Relaxed structures: Ga3PAs2

One point defect at a time was put into strained Ga3PAs2: Ga vacancy (next to 1 As and 3 P); Ga-on-As antisite (site 1 of 2); As vacancy (site 2 of 2). The perfect cell has 24 atoms. Its lattice was held, and the atoms relaxed.

A neutral Ga vacancy (next to 1 As and 3 P) in Ga3PAs2 (P3m1), under +0.5% of biaxial strain in the (0001) plane ({111} on the underlying cubic axes), 24-atom cell, relaxed in PBE:
{"group": "P3m1", "cell": {"a": 8.051, "c": 9.788}, "sites": [["As", "1a", 0, 0, 0.8834], ["As", "1c", "2/3", "1/3", 0.2561], ["As", "3d", 0.0017, 0.5008, 0.9138], ["As", "3d", 0.1652, 0.3304, 0.2526], ["Ga", "1b", "1/3", "2/3", 0.3394], ["Ga", "1c", "2/3", "1/3", 0.0002], ["Ga", "3d", 0.1608, 0.3215, 0.9954], ["Ga", "3d", 0.3316, 0.1658, 0.3494], ["Ga", "3d", 0.5029, 0.0058, 0.6564], ["P", "1b", "1/3", "2/3", 0.5851], ["P", "3d", 0.3258, 0.1629, 0.591]]}

A neutral Ga-on-As antisite (site 1 of 2) in Ga3PAs2 (P3m1), under +0.5% of biaxial strain in the (0001) plane ({111} on the underlying cubic axes), 24-atom cell, relaxed in PBE:
{"group": "P3m1", "cell": {"a": 8.051, "c": 9.788}, "sites": [["As", "1b", "1/3", "2/3", 0.9178], ["As", "3d", 0.0002, 0.5001, 0.2525], ["As", "3d", 0.3338, 0.1669, 0.9109], ["Ga", "1a", 0, 0, 0.2434], ["Ga", "1a", 0, 0, 0.9969], ["Ga", "1b", "1/3", "2/3", 0.6656], ["Ga", "1c", "2/3", "1/3", 0.3375], ["Ga", "3d", 0.1662, 0.3325, 0.3454], ["Ga", "3d", 0.3362, 0.1681, 0.6587], ["Ga", "3d", 0.5009, 0.0017, 0.9985], ["P", "1c", "2/3", "1/3", 0.5793], ["P", "3d", 0.1677, 0.3355, 0.5872]]}

A neutral As vacancy (site 2 of 2) in Ga3PAs2 (P3m1), under +0.5% of biaxial strain in the (0001) plane ({111} on the underlying cubic axes), 24-atom cell, spin-polarized, relaxed in PBE:
23
Lattice="-4.0254 -6.9722 0 -4.0254 6.9722 0 0 0 -9.7884" pbc="T T T"
Ga -2.127 3.424 -9.778
Ga -2.034 -3.079 -9.619
Ga -3.688 -0.215 -9.619
As -4.037 -4.582 -8.978
As -5.99 -1.199 -8.978
As -4.151 2.256 -9.03
Ga -4.068 2.304 -6.569
Ga -4.04 -4.701 -6.501
Ga -6.095 -1.143 -6.501
Ga -2.081 -1.197 -6.326
P -2.056 1.146 -5.762
P -4.064 4.625 -5.762
P -4.099 -2.363 -5.75
P -6.05 1.159 -5.711
Ga -4.023 -2.318 -3.333
Ga -2.078 1.137 -3.337
Ga -6.014 1.18 -3.286
Ga -4.083 4.61 -3.337
As -0.022 -0.009 -2.536
As -2.037 3.476 -2.519
As -2.047 -3.468 -2.396
As -4.031 -0.033 -2.396
Ga -7.82 0.137 -0.098
